Relaxed structures: BaNa2GeSSe3

Biaxial strain was applied to BaNa2GeSSe3 in the (001) plane. Positive strain is tensile. Indices refer to the conventional cell of the ordered crystal (Cm). The atoms and the rest of the lattice relaxed, so that the only stress is the imposed one.

BaNa2GeSSe3 (Cm), relaxed in HSE06 (VASP):
{"group": "Cm", "cell": {"a": 8.064, "b": 10.802, "c": 6.428, "beta": 128.28}, "sites": [["Ba", "2a", 0.184, 0, 0.5055], ["Ge", "2a", 0.184, 0.5, 0.513], ["Na", "4b", 0.2429, 0.2561, 0.001], ["S", "2a", 0.1974, 0.5, 0.8675], ["Se", "2a", 0.3287, 0, 0.1279], ["Se", "4b", 0.34, 0.3156, 0.5083]]}

BaNa2GeSSe3 (Cm), relaxed in PBEsol (GPAW):
{"group": "Cm", "cell": {"a": 7.819, "b": 10.778, "c": 6.223, "beta": 128.16}, "sites": [["Ba", "2a", 0.15, 0, 0.4925], ["Ge", "2a", 0.1468, 0.5, 0.4864], ["Na", "4b", 0.2765, 0.2451, 0.9983], ["S", "2a", 0.2968, 0, 0.1173], ["Se", "2a", 0.169, 0.5, 0.8826], ["Se", "4b", 0.3102, 0.3104, 0.4961]]}

BaNa2GeSSe3 (Cm), relaxed in r2SCAN (VASP):
{"group": "Cm", "cell": {"a": 7.997, "b": 10.841, "c": 6.356, "beta": 128.86}, "sites": [["Ba", "2a", 0.176, 0, 0.5046], ["Ge", "2a", 0.1786, 0.5, 0.5145], ["Na", "4b", 0.2666, 0.2553, 0.9998], ["S", "2a", 0.1959, 0.5, 0.877], ["Se", "2a", 0.3157, 0, 0.1229], ["Se", "4b", 0.3303, 0.3128, 0.5069]]}

BaNa2GeSSe3 (Cm), -1% biaxial strain in the (001) plane, relaxed in HSE06 (VASP):
{"group": "Cm", "cell": {"a": 7.989, "b": 10.688, "c": 6.445, "beta": 127.52}, "sites": [["Ba", "2a", 0.1863, 0, 0.5074], ["Ge", "2a", 0.1845, 0.5, 0.5124], ["Na", "4b", 0.2378, 0.2563, 0.0011], ["S", "2a", 0.1957, 0.5, 0.8638], ["Se", "2a", 0.3318, 0, 0.1297], ["Se", "4b", 0.3431, 0.3144, 0.5085]]}

BaNa2GeSSe3 (Cm), -1% biaxial strain in the (001) plane, relaxed in PBEsol (GPAW):
{"group": "Cm", "cell": {"a": 7.74, "b": 10.67, "c": 6.216, "beta": 127.72}, "sites": [["Ba", "2a", 0.1463, 0, 0.492], ["Ge", "2a", 0.1433, 0.5, 0.4866], ["Na", "4b", 0.2855, 0.2451, 0.9982], ["S", "2a", 0.2931, 0, 0.1179], ["Se", "2a", 0.1652, 0.5, 0.8828], ["Se", "4b", 0.3086, 0.3088, 0.4959]]}

BaNa2GeSSe3 (Cm), -1% biaxial strain in the (001) plane, relaxed in r2SCAN (VASP):
{"group": "Cm", "cell": {"a": 7.924, "b": 10.726, "c": 6.358, "beta": 128.3}, "sites": [["Ba", "2a", 0.1764, 0, 0.5053], ["Ge", "2a", 0.1782, 0.5, 0.5139], ["Na", "4b", 0.2652, 0.2556, 0.0002], ["S", "2a", 0.1941, 0.5, 0.8748], ["Se", "2a", 0.3167, 0, 0.1236], ["Se", "4b", 0.3321, 0.3115, 0.5072]]}

BaNa2GeSSe3 (Cm), +1% biaxial strain in the (001) plane, relaxed in HSE06 (VASP):
{"group": "Cm", "cell": {"a": 8.15, "b": 10.904, "c": 6.424, "beta": 128.85}, "sites": [["Ba", "2a", 0.3283, 0, 0.4955], ["Ge", "2a", 0.327, 0.5, 0.4863], ["Na", "4b", 0.2672, 0.256, 0.9998], ["S", "2a", 0.3115, 0.5, 0.1296], ["Se", "2a", 0.1834, 0, 0.8724], ["Se", "4b", 0.1734, 0.3169, 0.4921]]}

BaNa2GeSSe3 (Cm), +1% biaxial strain in the (001) plane, relaxed in PBEsol (GPAW):
{"group": "Cm", "cell": {"a": 7.897, "b": 10.885, "c": 6.228, "beta": 128.59}, "sites": [["Ba", "2a", 0.1527, 0, 0.4929], ["Ge", "2a", 0.1492, 0.5, 0.4862], ["Na", "4b", 0.2705, 0.245, 0.9984], ["S", "2a", 0.2995, 0, 0.1165], ["Se", "2a", 0.1717, 0.5, 0.8825], ["Se", "4b", 0.311, 0.3121, 0.4963]]}

BaNa2GeSSe3 (Cm), +1% biaxial strain in the (001) plane, relaxed in r2SCAN (VASP):
{"group": "Cm", "cell": {"a": 8.084, "b": 10.943, "c": 6.364, "beta": 129.14}, "sites": [["Ba", "2a", 0.1785, 0, 0.5036], ["Ge", "2a", 0.1814, 0.5, 0.5148], ["Na", "4b", 0.2583, 0.2555, 0.9992], ["S", "2a", 0.1993, 0.5, 0.8776], ["Se", "2a", 0.3199, 0, 0.1233], ["Se", "4b", 0.3321, 0.3146, 0.5074]]}

BaNa2GeSSe3 (Cm), +2% biaxial strain in the (001) plane, relaxed in HSE06 (VASP):
{"group": "Cm", "cell": {"a": 8.231, "b": 11.012, "c": 6.41, "beta": 129.5}, "sites": [["Ba", "2a", 0.182, 0, 0.5031], ["Ge", "2a", 0.1847, 0.5, 0.5144], ["Na", "4b", 0.2466, 0.2558, 0.9997], ["S", "2a", 0.2024, 0.5, 0.874], ["Se", "2a", 0.3265, 0, 0.1264], ["Se", "4b", 0.3355, 0.318, 0.5077]]}

BaNa2GeSSe3 (Cm), +2% biaxial strain in the (001) plane, relaxed in PBEsol (GPAW):
{"group": "Cm", "cell": {"a": 7.975, "b": 10.993, "c": 6.237, "beta": 129.03}, "sites": [["Ba", "2a", 0.3333, 0, 0.5066], ["Ge", "2a", 0.3375, 0.5, 0.514], ["Na", "4b", 0.2232, 0.245, 0.0013], ["S", "2a", 0.187, 0, 0.8844], ["Se", "2a", 0.3143, 0.5, 0.1174], ["Se", "4b", 0.1771, 0.3137, 0.5037]]}

BaNa2GeSSe3 (Cm), +2% biaxial strain in the (001) plane, relaxed in r2SCAN (VASP):
{"group": "Cm", "cell": {"a": 8.164, "b": 11.051, "c": 6.361, "beta": 129.63}, "sites": [["Ba", "2a", 0.1788, 0, 0.503], ["Ge", "2a", 0.1822, 0.5, 0.5153], ["Na", "4b", 0.258, 0.2551, 0.9984], ["S", "2a", 0.2014, 0.5, 0.8797], ["Se", "2a", 0.32, 0, 0.123], ["Se", "4b", 0.3308, 0.316, 0.5073]]}

BaNa2GeSSe3 (Cm), +2% biaxial strain in the (001) plane, other dimensions held, relaxed in HSE06 (VASP):
{"group": "Cm", "cell": {"a": 8.231, "b": 11.012, "c": 6.482, "beta": 128.8}, "sites": [["Ba", "2a", 0.3258, 0, 0.4947], ["Ge", "2a", 0.325, 0.5, 0.4866], ["Na", "4b", 0.2754, 0.2563, 0.9999], ["S", "2a", 0.3105, 0.5, 0.1332], ["Se", "2a", 0.1787, 0, 0.8695], ["Se", "4b", 0.1703, 0.3195, 0.4919]]}

BaNa2GeSSe3 (Cm), +2% biaxial strain in the (001) plane, other dimensions held, relaxed in PBEsol (GPAW):
{"group": "Cm", "cell": {"a": 7.975, "b": 10.993, "c": 6.271, "beta": 128.71}, "sites": [["Ba", "2a", 0.3325, 0, 0.5069], ["Ge", "2a", 0.3365, 0.5, 0.5137], ["Na", "4b", 0.2278, 0.2448, 0.0017], ["S", "2a", 0.184, 0, 0.8816], ["Se", "2a", 0.3137, 0.5, 0.1192], ["Se", "4b", 0.1752, 0.3142, 0.5039]]}

BaNa2GeSSe3 (Cm), +2% biaxial strain in the (001) plane, other dimensions held, relaxed in r2SCAN (VASP):
{"group": "Cm", "cell": {"a": 8.164, "b": 11.051, "c": 6.411, "beta": 129.37}, "sites": [["Ba", "2a", 0.1806, 0, 0.5039], ["Ge", "2a", 0.1829, 0.5, 0.5141], ["Na", "4b", 0.2526, 0.256, 0.0002], ["S", "2a", 0.2017, 0.5, 0.8756], ["Se", "2a", 0.3225, 0, 0.1245], ["Se", "4b", 0.3335, 0.3167, 0.507]]}
